Computed properties of ZnPtO3 (Cmcm)

The starting structure is that of CaPtO3 (Cmcm), with Ca replaced by Zn.

We optimised the atoms and lattice with plane-wave r2SCAN in VASP, keeping the symmetry. We then ran mBJ (VASP) on the result. For comparison we relaxed it with PBE (VASP) and the machine-learned potential SevenNet-l3i5.

Computing times, on virtual CPUs of a shared server
Method | k-points | One run
r2SCAN (VASP) | 9×9×4 | not given
r2SCAN (GPAW) | 9×9×4 | 9.4 min on 8 CPUs
PBE (VASP) | 9×9×4 | not given
mBJ (VASP) | 9×9×4 | not given
SevenNet-l3i5 | n/a | under 1 s on 1 CPU
One run is the wall time to compute the 10-atom cell from scratch, at fixed geometry with those k-points, plus any analysis of its bands, orbitals and charges, which differs between methods.

A machine-learned potential finds that this structure, once disturbed, distorts and gains at least 126 meV per atom. Spin-orbit coupling is left out of the properties listed below, though the crystal holds Pt. In r2SCAN, the conduction edge lies off the points of symmetry and was only roughly located, which at times puts the electron mass 10% or more off.

Property | Method and value
Band gap (eV) | r2SCAN gives 1.52, mBJ gives 2.31, PBE gives 1.09
Formation energy (eV/atom) | r2SCAN gives −0.943, PBE gives −0.759, SevenNet-l3i5 gives −0.731
Volume per atom (Å³) | r2SCAN gives 10.33, PBE gives 10.76, SevenNet-l3i5 gives 10.77
Harmonic-mean electron mass (m_e) | r2SCAN gives 0.945, PBE gives 0.969

In r2SCAN the gap is indirect; the valence edge is mainly O p and Pt d.

At 0 K, SevenNet-l3i5 finds it unstable, with imaginary vibration at the zone centre (down to 32i cm⁻¹).

{"space_group": "Cmcm (No. 63)", "abc_angstrom": [3.055, 9.545, 7.083], "angles": [90, 90, 90], "sites": [["O", "8f", 0, 0.6363, 0.0505], ["O", "4c", 0, 0.0982, 0.75], ["Zn", "4c", 0, 0.2613, 0.25], ["Pt", "4a", 0, 0, 0]]}

Zn has 8 O at 2.03 to 2.40 Å; Pt has 6 O at 2.00 to 2.04 Å.